Relaxed structures from a DFT study of Sn on La's site in La2O3 (P-3m1)

They can include metastable forms and reference structures, such as a clean host or a free molecule. Learned potentials proposed many of the starting structures, and made any amorphous part.

A periodic cell (La23O36Sn, charge +1), relaxed in r2SCAN:
60
Lattice="7.8705 0 -6.1266 -3.9353 6.8161 -6.1266 3.9353 6.8161 6.1266" pbc="T T T"
O 5.92 5.686 -8.36
O 1.886 5.758 -8.312
La 3.863 4.608 -7.682
La 5.872 7.88 -7.576
La 1.922 8.016 -7.574
O 3.936 9.086 -7.254
O 2.026 3.456 -6.207
O 7.852 0.433 -6.089
O 6.288 3.209 -6.088
O 4.03 6.481 -6.077
O 7.839 6.592 -6.097
O -0.182 6.955 -6.098
O 6.143 10.469 -6.075
Sn 7.87 2.272 -4.887
La 2.043 5.618 -4.651
La 3.933 9.087 -4.682
La 7.892 9.183 -4.652
La 4.038 2.225 -4.628
La 5.989 5.618 -4.623
La -1.982 5.789 -4.626
La -0.096 9.045 -4.623
La 5.914 12.6 -4.619
O -0.023 4.583 -4.102
O 4.029 4.482 -3.971
O 1.976 7.937 -4.035
O 5.912 7.969 -4.035
O 3.916 11.358 -4.035
O 7.876 11.469 -3.972
O 6.264 1.376 -3.842
O 7.899 4.11 -3.842
O -2.358 8.144 -3.843
O 0.001 2.274 -2.411
O 3.932 2.252 -2.233
O 1.998 5.628 -2.211
O 6.013 5.713 -2.189
O 9.822 5.692 -2.232
O -0.027 8.978 -2.188
O 3.937 9.087 -2.159
O 7.905 9.138 -2.213
O 1.906 12.498 -2.213
La 1.925 1.163 -1.604
La -0.004 4.497 -1.602
La 4.031 4.573 -1.554
La 1.993 7.897 -1.552
La 9.885 7.976 -1.601
La -0.022 11.263 -1.553
La 3.876 11.366 -1.555
La 5.942 8.002 -1.549
La 7.946 4.549 -1.447
O 3.95 6.745 -0.084
O 1.901 10.251 -0.082
O 1.601 3.175 0.038
O 5.569 3.493 0.047
O 8.085 6.899 0.027
La 3.939 9.09 1.382
La 1.875 5.613 1.501
La 5.812 5.647 1.47
O 1.952 7.911 2.026
O 5.948 7.954 2.026
O 3.836 4.495 2.156

A periodic cell (La23O36Sn, charge -1), relaxed in r2SCAN:
60
Lattice="7.8705 0 -6.1266 -3.9353 6.8161 -6.1266 3.9353 6.8161 6.1266" pbc="T T T"
O 3.936 9.088 -8.418
O 1.945 5.705 -8.323
O 5.924 5.694 -8.314
La 1.969 7.956 -7.661
La 5.899 7.952 -7.66
La 3.934 4.536 -7.645
O 5.605 3.577 -6.2
O 3.921 6.865 -6.167
O 2.016 10.207 -6.168
O 5.865 10.188 -6.163
O -0.006 6.811 -6.128
La 3.941 2.293 -4.629
La -1.989 5.675 -4.627
La 1.934 5.689 -4.618
La 5.886 5.653 -4.639
La -0.017 9.113 -4.639
La 3.934 9.088 -4.648
La 7.88 9.054 -4.62
La 5.935 12.494 -4.639
Sn 7.872 2.273 -4.502
O 5.93 1.15 -3.995
O 7.87 4.517 -3.991
O 5.9 7.941 -3.979
O -1.991 7.964 -3.991
O 1.96 7.96 -3.978
O 3.946 11.361 -3.981
O -0.009 4.529 -3.933
O 3.897 4.567 -3.949
O 7.871 11.314 -3.949
O 3.937 2.246 -2.191
O 1.919 5.699 -2.186
O 5.935 5.689 -2.192
O 9.818 5.691 -2.186
O 7.877 9.038 -2.188
O -0.009 9.056 -2.193
O 3.935 9.087 -2.202
O 2.01 12.528 -2.191
O 0 2.271 -2.144
La 1.96 1.148 -1.451
La -0.01 4.53 -1.451
La 7.873 4.54 -1.532
La 3.931 4.552 -1.52
La 5.898 7.947 -1.523
La 1.965 7.957 -1.523
La 9.854 7.954 -1.452
La 0.011 11.361 -1.517
La 3.944 11.36 -1.528
O 2.263 3.582 -0.079
O 0.012 13.287 -0.075
O 0.006 6.811 -0.001
O 3.946 6.843 -0.016
O 7.872 6.825 -0.002
O 1.988 10.199 -0.02
O 5.871 10.221 -0.019
La 1.982 5.665 1.501
La 5.931 5.705 1.507
La 3.936 9.086 1.508
O 3.975 4.566 2.176
O 1.982 7.95 2.194
O 5.898 7.967 2.19

A periodic cell (La23O36Sn, atomic moments summing to 0.8 μB), relaxed in r2SCAN:
60
Lattice="7.8705 0 -6.1266 -3.9353 6.8161 -6.1266 3.9353 6.8161 6.1266" pbc="T T T"
O 1.937 5.742 -8.314
O 5.923 5.729 -8.345
O 3.94 9.085 -8.348
La 3.934 4.541 -7.637
La 5.893 7.939 -7.592
La 1.966 7.97 -7.594
O 5.665 3.595 -6.209
O 2.012 10.187 -6.151
O 1.987 3.427 -6.126
O 7.857 6.784 -6.084
O -0.017 6.855 -6.087
O 3.952 6.864 -6.144
O 5.852 10.215 -6.139
La 3.95 2.317 -4.643
La 5.898 5.648 -4.627
La -2.007 5.669 -4.636
La 1.935 5.684 -4.597
La -0.023 9.103 -4.624
La 3.937 9.09 -4.598
La 7.89 9.052 -4.595
La 5.936 12.504 -4.627
Sn 7.868 2.271 -4.355
O 6.064 1.239 -4.033
O 7.88 4.348 -4.032
O -0.027 4.537 -3.951
O 5.902 7.939 -3.953
O -2.142 8.038 -4.039
O 1.958 7.963 -3.956
O 3.911 4.57 -3.937
O 7.867 11.325 -3.942
O 3.949 11.366 -3.948
O 3.969 2.234 -2.221
O 1.923 5.696 -2.171
O 5.971 5.677 -2.19
O 9.791 5.667 -2.224
O -0.04 9.03 -2.191
O 7.886 9.042 -2.17
O 3.939 9.088 -2.151
O 2.003 12.528 -2.169
O 0 2.273 -2.147
La 1.97 1.174 -1.46
La -0.023 4.53 -1.459
La 3.936 4.545 -1.509
La 7.884 4.539 -1.462
La 5.912 7.944 -1.51
La 9.87 7.927 -1.457
La 1.959 7.954 -1.514
La 0 11.361 -1.511
La 3.944 11.366 -1.513
O 2.229 3.512 -0.11
O -0.055 13.341 -0.099
O 3.944 6.803 0.001
O 7.915 6.801 0.033
O 1.949 10.219 0.001
La 1.989 5.65 1.49
La 5.926 5.709 1.532
La 3.94 9.088 1.513
O 3.97 4.549 2.177
O 1.994 7.931 2.18
O 5.913 7.979 2.176

A periodic cell (La23O36Sn, charge -1), relaxed in r2SCAN:
60
Lattice="7.8705 0 -6.1266 -3.9353 6.8161 -6.1266 3.9353 6.8161 6.1266" pbc="T T T"
O 1.906 5.735 -8.333
O 5.948 5.729 -8.339
La 3.926 4.544 -7.641
La 5.911 7.925 -7.598
La 1.939 7.954 -7.603
O 3.934 9.087 -7.47
O 5.6 3.557 -6.207
O 3.933 6.563 -6.056
O 7.863 6.682 -6.101
O -0.111 6.892 -6.099
O 6.12 10.35 -6.056
Sn 7.873 2.271 -4.848
La 3.937 9.086 -4.741
La 4.006 2.264 -4.627
La 5.876 5.602 -4.64
La -1.993 5.742 -4.625
La 1.977 5.668 -4.637
La 7.876 9.101 -4.638
La -0.057 9.152 -4.634
La 5.985 12.512 -4.639
O 5.879 7.94 -4.063
O 1.971 7.982 -4.061
O 3.956 11.342 -4.064
O -0.027 4.542 -4.002
O 6.184 1.296 -3.904
O 7.871 4.22 -3.903
O 3.907 4.506 -3.913
O -2.245 8.114 -3.9
O 7.919 11.352 -3.912
O 3.957 2.211 -2.215
O -0.003 2.271 -2.25
O 1.92 5.713 -2.229
O 5.981 5.702 -2.203
O 9.776 5.692 -2.214
O -0.018 9.006 -2.198
O 7.868 9.033 -2.231
O 3.938 9.088 -2.243
O 2.02 12.526 -2.229
La 1.991 7.952 -1.57
La 5.898 7.968 -1.572
La 3.924 11.345 -1.573
La 1.956 1.149 -1.537
La 0.001 4.527 -1.535
La 3.935 4.553 -1.511
La 7.891 4.565 -1.474
La 9.848 7.957 -1.536
La 0.007 11.351 -1.515
O 2.242 3.594 -0.082
O 3.952 6.842 -0.071
O 1.983 10.203 -0.073
O 5.876 10.222 -0.076
O 0.025 13.292 -0.079
O 7.988 6.878 0.025
O 5.686 3.535 0.069
La 1.93 5.62 1.501
La 5.886 5.68 1.491
La 3.934 9.088 1.46
O 1.98 7.925 2.123
O 5.917 7.98 2.123
O 3.919 4.587 2.216

A periodic cell (La47O72Sn, charge +1), relaxed in r2SCAN:
120
Lattice="-11.8058 -6.8161 0 0 -13.6322 0 -7.8705 0 12.2532" pbc="T T T"
O -11.802 -20.025 0.085
O -10.213 -17.252 0.085
O -11.811 -13.8 0.137
O -3.791 -13.557 0.136
O -1.603 -10.445 0.086
O -8.01 -6.733 0.136
Sn -11.808 -18.179 1.277
La -9.915 -14.832 1.535
La -5.889 -14.77 1.495
La -11.811 -11.377 1.492
La -7.871 -11.363 1.528
La -3.844 -11.399 1.535
La -1.9 -8.012 1.527
La -9.854 -7.857 1.536
La -5.912 -7.944 1.497
La -7.957 -4.58 1.527
La -3.936 -4.548 1.499
La -1.954 -1.05 1.527
O -7.907 -15.923 2.057
O -11.801 -9.053 2.058
O -3.905 -9.115 2.059
O -5.94 -5.664 2.138
O -1.966 -5.723 2.138
O -3.902 -2.253 2.139
O -9.837 -12.538 2.152
O -5.871 -12.479 2.151
O -7.905 -9.072 2.154
O -11.807 -16.329 2.286
O -1.603 -12.289 2.286
O -10.205 -5.472 2.286
O -13.732 -14.785 3.892
O -9.888 -14.788 3.91
O -5.904 -14.773 3.904
O -11.807 -11.362 3.903
O -3.899 -11.397 3.91
O -5.902 -7.954 3.905
O -13.784 -7.912 3.893
O -9.829 -7.905 3.911
O -7.906 -4.577 3.892
O -3.936 -4.547 3.927
O -7.872 -11.363 3.99
La -7.875 -15.917 4.602
La -13.775 -12.506 4.592
La -9.865 -12.515 4.599
La -5.878 -12.514 4.599
La -11.813 -9.083 4.603
La -7.872 -9.061 4.602
La -3.926 -9.089 4.603
La -5.909 -5.678 4.593
La -3.93 -2.273 4.595
La -13.776 -19.329 4.694
La -11.819 -15.9 4.694
La -9.829 -5.677 4.693
O -11.808 -18.179 4.999
O -7.868 -13.714 6.113
O -15.718 -13.64 6.095
O -11.837 -13.633 6.076
O -13.78 -10.205 6.095
O -9.91 -10.19 6.114
O -5.836 -10.185 6.114
O -7.855 -6.793 6.077
O -5.921 -3.429 6.094
O -3.925 -0.029 6.076
O -14.038 -16.858 6.203
O -11.837 -7.139 6.205
O -9.546 -3.278 6.203
La -13.768 -14.757 7.648
La -15.741 -11.363 7.636
La -7.871 -11.363 7.566
La -13.791 -7.96 7.649
La -7.86 -4.558 7.65
La -11.808 -4.548 7.587
La -15.75 -18.094 7.655
La -9.762 -14.807 7.652
La -11.807 -11.36 7.655
La -9.908 -8.004 7.653
La -5.902 -7.956 7.654
La -5.905 -1.141 7.653
O -9.846 -12.507 8.237
O -5.892 -12.502 8.238
O -7.875 -9.079 8.236
O -11.772 -15.926 8.256
O -13.768 -12.466 8.322
O -15.775 -9.104 8.322
O -9.872 -5.702 8.258
O -5.875 -5.704 8.322
O -13.776 -5.645 8.257
O -15.735 -15.831 8.399
O -11.875 -9.121 8.399
O -7.81 -2.318 8.399
O -7.872 -11.362 9.914
O -15.767 -18.117 10.141
O -9.774 -14.781 10.139
O -13.695 -14.737 10.136
O -15.741 -11.364 10.091
O -9.881 -8.004 10.14
O -13.844 -7.904 10.136
O -7.881 -4.632 10.136
O -11.808 -4.547 10.085
O -17.708 -14.814 10.158
O -11.77 -11.339 10.159
O -17.748 -7.935 10.158
La -17.751 -19.279 10.709
La -11.747 -15.934 10.745
La -9.789 -12.481 10.709
La -7.882 -9.143 10.708
La -9.892 -5.719 10.748
La -13.783 -5.618 10.748
La -15.65 -15.832 10.767
La -17.668 -12.534 10.77
La -13.763 -12.444 10.769
La -15.794 -9.11 10.769
La -11.917 -9.049 10.767
La -7.852 -2.392 10.766
O -15.716 -13.615 12.224
O -17.703 -10.259 12.225
O -13.806 -10.214 12.225
O -11.835 -6.795 12.224
O -13.739 -3.398 12.223
O -9.847 -3.445 12.224

A periodic cell (La47O72Sn, charge -1), relaxed in r2SCAN:
120
Lattice="-11.8058 -6.8161 0 0 -13.6322 0 -7.8705 0 12.2532" pbc="T T T"
O -11.803 -13.656 0.008
O -7.851 -13.624 0
O -3.916 -13.619 0.007
O -9.839 -10.245 0
O -5.921 -10.212 0.001
O -7.893 -6.806 0.008
O -3.955 -6.807 0.004
O -5.885 -3.396 0.005
O -1.966 -3.429 0.004
La -9.813 -14.804 1.515
La -5.882 -14.754 1.525
La -11.803 -11.386 1.523
La -7.87 -11.361 1.502
La -3.917 -11.322 1.514
La -9.881 -7.955 1.514
La -1.988 -7.988 1.518
La -5.926 -7.941 1.524
La -7.893 -4.508 1.518
La -3.936 -4.544 1.508
La -1.926 -1.136 1.517
Sn -11.806 -18.175 1.663
O -11.803 -15.933 2.166
O -7.827 -15.883 2.239
O -9.83 -12.511 2.171
O -5.894 -12.483 2.171
O -1.942 -12.479 2.163
O -11.808 -9.136 2.239
O -7.886 -9.087 2.171
O -3.975 -9.062 2.239
O -9.867 -5.667 2.165
O -5.913 -5.669 2.173
O -1.973 -5.693 2.174
O -3.921 -2.27 2.174
O -11.807 -18.176 3.858
O -7.87 -11.36 3.948
O -13.77 -14.777 3.979
O -9.832 -14.778 3.976
O -5.881 -14.752 3.98
O -11.803 -11.387 3.98
O -3.928 -11.35 3.975
O -9.851 -7.951 3.976
O -13.768 -7.943 3.978
O -5.928 -7.941 3.98
O -7.881 -4.543 3.98
O -3.936 -4.544 3.957
La -13.77 -19.304 4.614
La -11.8 -15.911 4.614
La -7.854 -15.9 4.645
La -13.78 -12.502 4.619
La -9.825 -12.504 4.617
La -5.901 -12.48 4.618
La -11.811 -9.105 4.645
La -7.885 -9.094 4.617
La -3.947 -9.075 4.646
La -9.849 -5.68 4.614
La -5.906 -5.672 4.618
La -3.926 -2.274 4.619
O -15.744 -20.432 6.148
O -13.728 -17.059 6.111
O -9.879 -17.068 6.109
O -11.791 -13.638 6.148
O -7.867 -13.614 6.13
O -13.781 -10.224 6.113
O -9.824 -10.235 6.129
O -5.92 -10.23 6.13
O -11.813 -6.767 6.11
O -7.883 -6.827 6.148
O -3.932 -6.809 6.113
O -5.898 -3.415 6.113
La -13.758 -14.765 7.635
La -9.848 -14.752 7.65
La -15.742 -11.361 7.63
La -11.793 -11.37 7.647
La -9.82 -7.952 7.649
La -5.919 -7.96 7.646
La -13.784 -7.941 7.634
La -7.875 -4.559 7.634
La -11.807 -4.544 7.642
La -5.901 -1.119 7.646
La -15.75 -18.191 7.65
La -7.87 -11.36 7.664
O -15.735 -15.905 8.258
O -11.802 -15.906 8.299
O -13.776 -12.492 8.281
O -9.825 -12.489 8.328
O -5.915 -12.488 8.329
O -15.744 -9.092 8.28
O -11.808 -9.082 8.258
O -7.871 -9.103 8.328
O -13.773 -5.675 8.299
O -9.842 -5.681 8.297
O -5.898 -5.682 8.28
O -7.875 -2.277 8.257
O -15.75 -18.203 10.072
O -17.734 -14.762 10.066
O -13.737 -14.745 10.068
O -9.858 -14.747 10.073
O -15.741 -11.361 10.075
O -11.8 -11.386 10.067
O -7.87 -11.36 10.129
O -17.69 -7.934 10.066
O -13.812 -7.932 10.068
O -9.81 -7.945 10.072
O -7.868 -4.588 10.067
O -11.806 -4.545 10.09
La -15.736 -15.902 10.734
La -17.708 -12.507 10.74
La -13.766 -12.492 10.741
La -15.75 -9.085 10.741
La -11.81 -9.085 10.734
La -13.782 -5.676 10.749
La -9.838 -5.688 10.749
La -7.872 -2.278 10.734
La -17.72 -19.308 10.818
La -11.799 -15.901 10.751
La -9.829 -12.489 10.817
La -7.87 -9.1 10.817
O -17.394 -16.86 12.202
O -10.15 -10.042 12.201
O -7.87 -0.362 12.202

A periodic cell (La47O72Sn, atomic moments summing to 0.8 μB), relaxed in r2SCAN:
120
Lattice="-11.8058 -6.8161 0 0 -13.6322 0 -7.8705 0 12.2532" pbc="T T T"
O -5.91 -17.04 0.004
O -11.806 -13.692 0.037
O -7.879 -13.639 0.005
O -3.883 -13.609 0.034
O -9.841 -10.215 0.007
O -5.892 -10.226 0.007
O -7.92 -6.785 0.037
O -3.933 -6.824 0.007
O -1.963 -3.404 0.006
La -9.813 -14.801 1.491
La -5.886 -14.757 1.51
La -11.804 -11.382 1.511
La -7.872 -11.361 1.5
La -3.919 -11.321 1.491
La -9.88 -7.958 1.491
La -1.989 -7.99 1.491
La -5.923 -7.944 1.511
La -7.892 -4.511 1.492
La -3.935 -4.546 1.502
La -1.927 -1.137 1.491
Sn -11.808 -18.176 1.798
O -11.801 -16.096 2.108
O -1.805 -12.398 2.108
O -10.008 -5.588 2.105
O -7.842 -15.891 2.207
O -9.833 -12.517 2.156
O -5.889 -12.483 2.154
O -11.808 -9.121 2.208
O -7.891 -9.083 2.156
O -3.964 -9.071 2.21
O -5.918 -5.669 2.159
O -1.97 -5.699 2.159
O -3.919 -2.267 2.159
O -11.807 -18.177 3.923
O -13.738 -14.791 3.936
O -9.867 -14.791 3.934
O -7.871 -11.36 3.938
O -3.903 -11.373 3.934
O -13.774 -7.91 3.937
O -9.844 -7.916 3.934
O -7.909 -4.565 3.936
O -3.936 -4.545 3.947
O -5.892 -14.758 3.96
O -11.803 -11.377 3.961
O -5.92 -7.946 3.961
La -7.865 -15.906 4.619
La -13.777 -12.508 4.6
La -9.829 -12.508 4.6
La -5.898 -12.483 4.601
La -11.811 -9.092 4.619
La -7.886 -9.09 4.601
La -3.938 -9.082 4.62
La -5.911 -5.672 4.6
La -3.926 -2.27 4.6
La -13.777 -19.307 4.661
La -11.802 -15.905 4.66
La -9.843 -5.684 4.66
O -15.731 -20.427 6.125
O -13.739 -17.057 6.101
O -9.87 -17.063 6.101
O -11.795 -13.654 6.125
O -7.879 -13.632 6.103
O -13.777 -10.207 6.092
O -9.834 -10.217 6.103
O -5.9 -10.232 6.103
O -11.809 -6.778 6.101
O -7.895 -6.816 6.126
O -3.919 -6.822 6.093
O -5.918 -3.42 6.092
La -15.756 -18.187 7.65
La -13.768 -14.762 7.64
La -9.842 -14.753 7.649
La -15.741 -11.36 7.615
La -11.794 -11.368 7.635
La -7.871 -11.36 7.646
La -13.782 -7.951 7.64
La -9.821 -7.959 7.649
La -5.916 -7.959 7.635
La -7.866 -4.553 7.639
La -5.903 -1.12 7.635
La -11.806 -4.545 7.652
O -15.738 -15.902 8.266
O -11.807 -15.91 8.289
O -13.779 -12.488 8.274
O -9.826 -12.486 8.307
O -5.921 -12.49 8.309
O -15.747 -9.096 8.273
O -11.809 -9.086 8.265
O -7.867 -9.106 8.308
O -13.771 -5.679 8.289
O -9.84 -5.678 8.289
O -5.891 -5.68 8.274
O -7.87 -2.277 8.265
O -15.747 -18.204 10.065
O -17.733 -14.756 10.059
O -9.86 -14.752 10.062
O -13.739 -14.744 10.08
O -15.74 -11.359 10.077
O -11.805 -11.387 10.06
O -7.873 -11.361 10.117
O -17.687 -7.937 10.061
O -13.813 -7.936 10.079
O -9.811 -7.943 10.064
O -7.865 -4.588 10.079
O -11.805 -4.547 10.094
La -15.745 -15.905 10.731
La -11.794 -15.9 10.744
La -17.7 -12.509 10.733
La -13.766 -12.484 10.733
La -15.756 -9.086 10.733
La -11.803 -9.091 10.731
La -13.785 -5.674 10.742
La -9.837 -5.694 10.741
La -7.869 -2.269 10.73
La -17.727 -19.3 10.805
La -9.823 -12.49 10.804
La -7.869 -9.109 10.804
O -17.455 -16.902 12.169
O -10.09 -10.071 12.178
O -7.883 -0.292 12.172

A periodic cell (La23O36Sn, charge +1), relaxed in r2SCAN:
60
Lattice="7.8705 0 -6.1266 -3.9353 6.8161 -6.1266 3.9353 6.8161 6.1266" pbc="T T T"
O 1.939 5.706 -8.256
O 5.902 5.691 -8.28
O 3.886 9.108 -8.343
La 3.861 4.587 -7.638
La 1.943 7.98 -7.557
La 5.828 7.957 -7.584
O 7.76 13.329 -6.256
O 3.953 6.896 -6.168
O 5.851 10.172 -6.165
O 7.881 6.768 -6.076
O -0.078 6.871 -6.098
O 6.464 3.086 -5.911
La -0.089 9.103 -4.669
La 3.95 2.215 -4.638
La -2.042 5.687 -4.639
La 1.952 5.674 -4.641
La 6.004 5.712 -4.59
La 3.934 9.077 -4.579
La 7.931 9.077 -4.556
La 5.912 12.494 -4.615
Sn 7.658 2.378 -4.34
O -2.413 8.156 -4.301
O 4.021 4.529 -4.129
O 7.934 4.355 -3.97
O -0.037 4.561 -4.014
O 1.931 7.969 -4.011
O 6.071 1.17 -3.947
O 5.94 7.963 -3.921
O 3.943 11.335 -3.945
O 7.848 11.344 -3.887
O 3.959 2.228 -2.259
O 1.988 5.688 -2.27
O -0.112 8.959 -2.263
O 0.063 2.263 -2.242
O 9.805 5.645 -2.242
O 6.002 5.701 -2.214
O 1.981 12.509 -2.184
O 3.909 9.062 -2.136
O 7.964 9.109 -2.038
La 3.967 4.54 -1.567
La 1.917 7.928 -1.57
La 1.979 1.139 -1.496
La 0.076 4.5 -1.523
La 7.916 4.55 -1.45
La 9.961 7.879 -1.484
La 5.923 7.969 -1.492
La -0.015 11.324 -1.531
La 3.9 11.351 -1.509
O 2.199 3.584 -0.182
O 5.878 3.386 -0.04
O 3.968 6.754 -0.02
O 1.865 10.239 0.001
O 5.898 10.229 -0.033
O 7.956 6.781 0.066
La 2.018 5.65 1.466
La 5.903 5.669 1.518
La 3.951 9.084 1.479
O 5.933 7.954 2.12
O 3.962 4.508 2.171
O 2.005 7.936 2.156

A periodic cell (La23O36Sn, charge +1), relaxed in r2SCAN:
60
Lattice="7.8705 0 -6.1266 -3.9353 6.8161 -6.1266 3.9353 6.8161 6.1266" pbc="T T T"
O 1.91 5.756 -8.278
O 5.875 5.663 -8.245
O 3.923 9.141 -8.187
La 3.839 4.595 -7.623
La 5.805 7.939 -7.585
La 2.002 8.025 -7.573
O 1.999 3.461 -6.135
O 3.917 6.841 -6.128
O 5.911 10.251 -6.123
O 6.321 3.21 -5.964
O 7.856 6.737 -6.002
O -0.154 6.833 -6.021
La 3.989 2.232 -4.58
Sn 7.852 2.457 -4.563
La 1.952 5.64 -4.58
La -2.038 5.686 -4.597
La 5.97 5.705 -4.588
La -0.114 9.004 -4.591
La 3.911 9.081 -4.559
La 7.878 9.09 -4.582
La 5.925 12.549 -4.605
O 6.218 1.287 -3.991
O -0.036 4.539 -3.978
O 4.003 4.534 -3.98
O -2.359 8.042 -3.997
O 3.945 11.35 -3.957
O 7.855 4.376 -3.87
O 1.926 7.925 -3.94
O 5.894 7.967 -3.904
O 7.819 11.361 -3.885
O 0.008 2.228 -2.271
O 3.928 2.261 -2.152
O 5.951 5.714 -2.15
O 9.797 5.658 -2.226
O -0.083 8.957 -2.213
O 1.949 12.462 -2.223
O 1.986 5.601 -2.112
O 3.903 9.082 -2.114
O 7.919 9.117 -2.084
La 1.903 1.087 -1.489
La -0.029 4.461 -1.495
La 4.034 4.575 -1.521
La 1.931 7.909 -1.496
La 9.906 7.905 -1.475
La 5.923 7.996 -1.463
La -0.036 11.319 -1.516
La 3.895 11.371 -1.505
La 7.905 4.531 -1.406
O -0.037 13.411 -0.167
O 5.875 3.403 -0.019
O 3.954 6.772 -0.01
O 1.861 10.226 0.008
O 7.986 6.858 0.104
O 1.53 3.169 0.178
La 1.928 5.666 1.52
La 5.88 5.657 1.509
La 3.933 9.072 1.485
O 3.885 4.466 2.098
O 5.937 7.948 2.128
O 1.966 7.928 2.151

A periodic cell (La23O36Sn, charge -1), relaxed in r2SCAN:
60
Lattice="7.8705 0 -6.1266 -3.9353 6.8161 -6.1266 3.9353 6.8161 6.1266" pbc="T T T"
O 1.93 5.714 -8.304
O 5.937 5.716 -8.302
O 3.936 9.088 -7.943
La 3.935 4.543 -7.614
La 5.908 7.948 -7.608
La 1.962 7.951 -7.607
O 5.622 3.565 -6.194
O 3.927 6.691 -6.061
O 7.886 6.74 -6.082
O -0.068 6.839 -6.081
O 6.018 10.278 -6.062
Sn 7.874 2.274 -4.695
La 3.936 9.086 -4.669
La 3.975 2.267 -4.599
La 5.881 5.626 -4.616
La -1.983 5.714 -4.599
La 1.961 5.68 -4.61
La -0.035 9.136 -4.614
La 7.878 9.08 -4.611
La 5.964 12.505 -4.615
O 5.887 7.941 -3.998
O 1.968 7.974 -4
O 3.956 11.348 -4.002
O 6.058 1.221 -3.927
O 7.868 4.366 -3.927
O -0.017 4.534 -3.937
O 3.904 4.528 -3.908
O -2.116 8.043 -3.928
O 7.902 11.338 -3.907
O 3.95 2.225 -2.175
O 0.001 2.27 -2.163
O 1.928 5.708 -2.188
O 5.951 5.698 -2.175
O 9.793 5.691 -2.173
O -0.007 9.036 -2.174
O 7.866 9.042 -2.187
O 3.937 9.086 -2.221
O 2.015 12.516 -2.189
La 1.959 1.142 -1.47
La -0.002 4.53 -1.469
La 3.936 4.547 -1.489
La 7.873 4.549 -1.481
La 1.98 7.956 -1.523
La 5.895 7.957 -1.522
La 9.851 7.959 -1.468
La 3.938 11.348 -1.527
La 0.006 11.358 -1.491
O 2.239 3.579 -0.07
O 0.013 13.305 -0.068
O 3.944 6.846 -0.018
O 7.927 6.865 0.043
O 1.993 10.199 -0.019
O 5.869 10.216 -0.02
O 5.802 3.482 0.062
La 1.946 5.647 1.529
La 5.909 5.686 1.515
La 3.935 9.086 1.509
O 3.94 4.58 2.219
O 1.983 7.939 2.192
O 5.907 7.971 2.188

A periodic cell (La23O36Sn, charge +1), relaxed in HSE06:
60
Lattice="7.8705 0 -6.1266 -3.9353 6.8161 -6.1266 3.9353 6.8161 6.1266" pbc="T T T"
O 5.919 5.682 -8.358
O 1.876 5.766 -8.319
La 3.849 4.621 -7.692
La 5.865 7.876 -7.582
La 1.922 8.024 -7.582
O 3.936 9.087 -7.253
O 2.024 3.457 -6.209
O 7.851 0.438 -6.085
O 6.293 3.205 -6.084
O 4.03 6.476 -6.078
O 7.839 6.589 -6.096
O -0.182 6.957 -6.097
O 6.149 10.473 -6.079
Sn 7.871 2.272 -4.885
La 3.936 9.088 -4.675
La 4.028 2.227 -4.617
La 2.047 5.612 -4.641
La 5.985 5.626 -4.619
La -1.975 5.781 -4.617
La -0.086 9.044 -4.619
La 7.891 9.19 -4.642
La 5.909 12.593 -4.618
O -0.018 4.58 -4.096
O 4.035 4.481 -3.969
O 1.982 7.931 -4.038
O 5.914 7.974 -4.037
O 3.91 11.358 -4.037
O 7.874 11.476 -3.97
O 6.265 1.379 -3.849
O 7.901 4.107 -3.848
O -2.359 8.143 -3.85
O 0 2.273 -2.405
O 3.929 2.258 -2.231
O 2.004 5.619 -2.209
O 6.024 5.717 -2.194
O 9.828 5.692 -2.232
O -0.028 8.965 -2.194
O 3.936 9.089 -2.157
O 7.907 9.149 -2.209
O 1.896 12.496 -2.209
La 1.925 1.162 -1.603
La -0.001 4.494 -1.603
La 4.047 4.58 -1.564
La 1.996 7.89 -1.567
La 5.943 8.007 -1.565
La 9.883 7.976 -1.604
La -0.024 11.245 -1.564
La 3.868 11.367 -1.567
La 7.954 4.547 -1.455
O 3.954 6.744 -0.085
O 1.898 10.248 -0.083
O 1.598 3.172 0.043
O 5.565 3.497 0.047
O 8.085 6.902 0.03
La 3.936 9.088 1.397
La 1.881 5.621 1.51
La 5.805 5.646 1.484
O 1.947 7.916 2.03
O 5.944 7.95 2.032
O 3.833 4.489 2.156

A periodic cell (La23O36Sn, net moment 1 μB), relaxed in HSE06:
60
Lattice="7.8705 0 -6.1266 -3.9353 6.8161 -6.1266 3.9353 6.8161 6.1266" pbc="T T T"
O 1.94 5.743 -8.315
O 5.92 5.732 -8.348
O 3.939 9.085 -8.342
La 3.938 4.538 -7.641
La 5.893 7.938 -7.598
La 1.966 7.968 -7.598
O 5.662 3.599 -6.213
O 2.012 10.187 -6.15
O 1.986 3.428 -6.128
O 7.853 6.778 -6.082
O -0.02 6.86 -6.085
O 3.953 6.865 -6.143
O 5.85 10.215 -6.141
La 3.95 2.318 -4.634
La 5.896 5.646 -4.619
La -2.009 5.667 -4.63
La 1.931 5.686 -4.587
La 7.889 9.05 -4.585
La -0.023 9.107 -4.617
La 3.937 9.089 -4.591
La 5.938 12.504 -4.619
Sn 7.871 2.271 -4.331
O 6.071 1.243 -4.032
O 7.881 4.343 -4.033
O -0.028 4.535 -3.955
O 5.9 7.938 -3.954
O -2.145 8.04 -4.037
O 1.958 7.965 -3.955
O 3.951 11.363 -3.951
O 3.908 4.571 -3.934
O 7.866 11.322 -3.938
O 3.975 2.236 -2.222
O 1.923 5.698 -2.172
O 5.971 5.675 -2.19
O 9.789 5.663 -2.227
O -0.042 9.031 -2.191
O 7.883 9.04 -2.17
O 3.938 9.089 -2.153
O 2.004 12.527 -2.169
O 0 2.273 -2.148
La 1.974 1.174 -1.473
La -0.024 4.531 -1.472
La 3.932 4.545 -1.514
La 7.884 4.539 -1.469
La 5.91 7.942 -1.521
La 9.869 7.924 -1.472
La 1.958 7.955 -1.522
La 0.001 11.364 -1.515
La 3.944 11.369 -1.524
O 2.239 3.514 -0.11
O -0.057 13.334 -0.101
O 3.946 6.801 -0.002
O 7.92 6.804 0.036
O 1.947 10.22 -0.001
La 1.994 5.649 1.495
La 5.929 5.712 1.542
La 3.938 9.087 1.52
O 3.973 4.552 2.183
O 1.994 7.929 2.176
O 5.912 7.982 2.173
